Relaxed structures: Y4LuP5

In Y4LuP5, a fraction x of the Y atoms was replaced by La. Every composition used one cell of 10 atoms with 4 of these sites, and the atoms and the lattice relaxed.

LaY3LuP5 (Cm), relaxed in PBEsol (GPAW):
{"group": "Cm", "cell": {"a": 12.632, "b": 5.662, "c": 8.931, "beta": 134.98}, "sites": [["La", "2a", 0.2, 0, 0.601], ["Lu", "2a", 0.0008, 0, 0.0028], ["P", "2a", 0.007, 0.5, 0.0093], ["P", "2a", 0.0965, 0, 0.8068], ["P", "2a", 0.2034, 0.5, 0.6046], ["P", "2a", 0.299, 0, 0.391], ["P", "2a", 0.3942, 0.5, 0.1884], ["Y", "2a", 0.0969, 0.5, 0.7978], ["Y", "2a", 0.3021, 0.5, 0.4004], ["Y", "2a", 0.4001, 0, 0.1978]]}

La2Y2LuP5 (C2/m), relaxed in PBEsol (GPAW):
{"group": "C2/m", "cell": {"a": 12.792, "b": 5.746, "c": 9.047, "beta": 134.89}, "sites": [["La", "4i", 0.1977, 0, 0.5993], ["Lu", "2a", 0, 0, 0], ["P", "2b", 0, 0.5, 0], ["P", "4i", 0.1037, 0, 0.8168], ["P", "4i", 0.2008, 0.5, 0.6091], ["Y", "4i", 0.0981, 0.5, 0.8011]]}
